Relaxed structures: AuPb2Sn2

In AuPb2Sn2, every Sn atom was replaced by Si, Ga or Ge. Each began in the structure of AuPb2Sn2, and the atoms and the lattice relaxed within its symmetry.

AuPb2Ga2 (Aea2), held on the lattice of AuPb2Sn2, relaxed in PBE (VASP):
{"group": "Aea2", "cell": {"a": 6.937, "b": 6.817, "c": 11.978}, "sites": [["Au", "4a", 0, 0, 0.0397], ["Ga", "8b", 0.1429, 0.3595, 0.0969], ["Pb", "8b", 0.155, 0.1936, 0.3632]]}
